Crystal record: SnZrTi2O8 (Pmm2)

This crystal was built from HfZrTi2O8 (Pmm2; itself made from HfO2 by substitution) by replacing Hf by Sn.

How was it computed?
The geometry is from PBEsol (VASP, 520 eV cutoff) under symmetry constraints.

Computing times, on virtual CPUs of a shared server
Method | k-points | One run
PBEsol (VASP) | 10×10×3 | 3.7 min on 2 CPUs
One run is the wall time to compute the 12-atom cell from scratch, at fixed geometry with those k-points, plus any analysis of its bands, orbitals and charges, which differs between methods.

A machine-learned potential finds that this structure, once disturbed, distorts and gains at least 64 meV per atom.

What does the calculation predict?
Property | PBEsol
Band gap (eV) | 2.34
Formation energy (eV/atom) | −2.786
Volume per atom (Å³) | 10.49
Harmonic-mean electron mass (m_e) | 0.939
Harmonic-mean hole mass (m_e) | 1.11

In PBEsol the gap is direct; the valence edge is mainly O p; the conduction edge is mainly Ti d. The machine-learned potential MACE-MPA-0 has no result, as it relaxes the crystal to another structure.

Where are the atoms?
{"space_group": "Pmm2 (No. 25)", "abc_angstrom": [3.452, 3.489, 10.449], "angles": [90, 90, 90], "sites": [["O", "1c", 0.5, 0, 0.674], ["O", "1b", 0, 0.5, 0.6011], ["O", "1b", 0, 0.5, 0.8377], ["O", "1c", 0.5, 0, 0.9133], ["O", "1c", 0.5, 0, 0.1475], ["O", "1b", 0, 0.5, 0.0786], ["O", "1b", 0, 0.5, 0.3403], ["O", "1c", 0.5, 0, 0.407], ["Ti", "1d", 0.5, 0.5, 0.756], ["Ti", "1a", 0, 0, 0.9961], ["Zr", "1d", 0.5, 0.5, 0.2427], ["Sn", "1a", 0, 0, 0.5056]]}

Zr has 8 O at 2.01 to 2.45 Å; Ti has 8 O at 1.93 to 2.40 Å; Sn has 8 O at 2.01 to 2.47 Å.